Relaxed structures: InGaNAs

In InGaNAs, every Ga atom was replaced by B, Fe or Sb. Each began in the structure of InGaNAs, and the atoms and the lattice relaxed within its symmetry.

InGaNAs (R3m), relaxed in PBEsol (VASP):
{"group": "R3m", "cell": {"a": 3.721, "c": 37.915}, "sites": [["As", "3a", 0, 0, 0.1875], ["As", "3a", 0, 0, 0.691], ["Ga", "3a", 0, 0, 0.2522], ["Ga", "3a", 0, 0, 0.4949], ["In", "3a", 0, 0, 0.7609], ["In", "3a", 0, 0, 0.9883], ["N", "3a", 0, 0, 0.4435], ["N", "3a", 0, 0, 0.9317]]}

InGaNAs (R3m), relaxed in LDA (our DFT code):
{"group": "R3m", "cell": {"a": 3.681, "c": 37.535}, "sites": [["As", "3a", 0, 0, 0.309], ["As", "3a", 0, 0, 0.8124], ["Ga", "3a", 0, 0, 0.505], ["Ga", "3a", 0, 0, 0.7479], ["In", "3a", 0, 0, 0.0117], ["In", "3a", 0, 0, 0.2392], ["N", "3a", 0, 0, 0.0683], ["N", "3a", 0, 0, 0.5565]]}

InBNAs (R3m), unstable to distortion according to a learned potential, relaxed in r2SCAN (our DFT code):
{"group": "R3m", "cell": {"a": 3.106, "c": 42.859}, "sites": [["As", "3a", 0, 0, 0.1873], ["As", "3a", 0, 0, 0.7123], ["B", "3a", 0, 0, 0.2357], ["B", "3a", 0, 0, 0.499], ["In", "3a", 0, 0, 0.7726], ["In", "3a", 0, 0, 0.9657], ["N", "3a", 0, 0, 0.465], ["N", "3a", 0, 0, 0.9123]]}

InBNAs (R3m), unstable to distortion according to a learned potential, relaxed in PBEsol (VASP):
{"group": "R3m", "cell": {"a": 3.077, "c": 42.118}, "sites": [["As", "3a", 0, 0, 0.188], ["As", "3a", 0, 0, 0.7089], ["B", "3a", 0, 0, 0.2376], ["B", "3a", 0, 0, 0.4984], ["In", "3a", 0, 0, 0.7705], ["In", "3a", 0, 0, 0.9686], ["N", "3a", 0, 0, 0.4641], ["N", "3a", 0, 0, 0.9137]]}

InBNAs (R3m), unstable to distortion according to a learned potential, relaxed in LDA (our DFT code):
{"group": "R3m", "cell": {"a": 3.047, "c": 41.74}, "sites": [["As", "3a", 0, 0, 0.1881], ["As", "3a", 0, 0, 0.7089], ["B", "3a", 0, 0, 0.2376], ["B", "3a", 0, 0, 0.4986], ["In", "3a", 0, 0, 0.7705], ["In", "3a", 0, 0, 0.9686], ["N", "3a", 0, 0, 0.4642], ["N", "3a", 0, 0, 0.9137]]}

InFeNAs (R3m), spin-polarized, unstable to distortion according to a learned potential, relaxed in PBEsol (VASP):
{"group": "R3m", "cell": {"a": 3.164, "c": 44.126}, "sites": [["As", "3a", 0, 0, 0.2964], ["As", "3a", 0, 0, 0.8057], ["Fe", "3a", 0, 0, 0.5046], ["Fe", "3a", 0, 0, 0.7529], ["In", "3a", 0, 0, 0.0261], ["In", "3a", 0, 0, 0.2364], ["N", "3a", 0, 0, 0.0822], ["N", "3a", 0, 0, 0.5456]]}

InFeNAs (R3m), spin-polarized, unstable to distortion according to a learned potential, relaxed in LDA (our DFT code) (doubtful):
{"group": "R3m", "cell": {"a": 3.131, "c": 43.35}, "sites": [["As", "3a", 0, 0, 0.1942], ["As", "3a", 0, 0, 0.703], ["Fe", "3a", 0, 0, 0.2479], ["Fe", "3a", 0, 0, 0.4961], ["In", "3a", 0, 0, 0.7637], ["In", "3a", 0, 0, 0.9736], ["N", "3a", 0, 0, 0.4548], ["N", "3a", 0, 0, 0.9167]]}

InSbNAs (R3m), unstable to distortion according to a learned potential, relaxed in r2SCAN (our DFT code):
{"group": "R3m", "cell": {"a": 3.808, "c": 42.889}, "sites": [["As", "3a", 0, 0, 0.3095], ["As", "3a", 0, 0, 0.8093], ["In", "3a", 0, 0, 0.006], ["In", "3a", 0, 0, 0.2474], ["N", "3a", 0, 0, 0.0567], ["N", "3a", 0, 0, 0.5676], ["Sb", "3a", 0, 0, 0.5137], ["Sb", "3a", 0, 0, 0.74]]}

InSbNAs (R3m), unstable to distortion according to a learned potential, relaxed in PBEsol (VASP):
{"group": "R3m", "cell": {"a": 3.759, "c": 43.046}, "sites": [["As", "3a", 0, 0, 0.1917], ["As", "3a", 0, 0, 0.691], ["In", "3a", 0, 0, 0.7535], ["In", "3a", 0, 0, 0.9927], ["N", "3a", 0, 0, 0.4328], ["N", "3a", 0, 0, 0.9425], ["Sb", "3a", 0, 0, 0.259], ["Sb", "3a", 0, 0, 0.4867]]}

InSbNAs (R3m), unstable to distortion according to a learned potential, relaxed in LDA (our DFT code):
{"group": "R3m", "cell": {"a": 3.726, "c": 42.689}, "sites": [["As", "3a", 0, 0, 0.3089], ["As", "3a", 0, 0, 0.8084], ["In", "3a", 0, 0, 0.007], ["In", "3a", 0, 0, 0.2467], ["N", "3a", 0, 0, 0.0571], ["N", "3a", 0, 0, 0.5675], ["Sb", "3a", 0, 0, 0.5134], ["Sb", "3a", 0, 0, 0.7409]]}

InSbNAs (R3m), held on the lattice of InGaNAs, relaxed in r2SCAN (our DFT code):
{"group": "R3m", "cell": {"a": 3.739, "c": 37.813}, "sites": [["As", "3a", 0, 0, 0.3111], ["As", "3a", 0, 0, 0.8035], ["In", "3a", 0, 0, 0.0086], ["In", "3a", 0, 0, 0.2452], ["N", "3a", 0, 0, 0.0661], ["N", "3a", 0, 0, 0.5682], ["Sb", "3a", 0, 0, 0.5114], ["Sb", "3a", 0, 0, 0.7359]]}

InSbNAs (R3m), held on the lattice of InGaNAs, relaxed in PBEsol (VASP):
{"group": "R3m", "cell": {"a": 3.721, "c": 37.91}, "sites": [["As", "3a", 0, 0, 0.3107], ["As", "3a", 0, 0, 0.8037], ["In", "3a", 0, 0, 0.0086], ["In", "3a", 0, 0, 0.2449], ["N", "3a", 0, 0, 0.0656], ["N", "3a", 0, 0, 0.5685], ["Sb", "3a", 0, 0, 0.5118], ["Sb", "3a", 0, 0, 0.7361]]}

InSbNAs (R3m), held on the lattice of InGaNAs, relaxed in LDA (our DFT code):
{"group": "R3m", "cell": {"a": 3.68, "c": 37.535}, "sites": [["As", "3a", 0, 0, 0.3107], ["As", "3a", 0, 0, 0.8035], ["In", "3a", 0, 0, 0.0087], ["In", "3a", 0, 0, 0.245], ["N", "3a", 0, 0, 0.0659], ["N", "3a", 0, 0, 0.5686], ["Sb", "3a", 0, 0, 0.5116], ["Sb", "3a", 0, 0, 0.736]]}
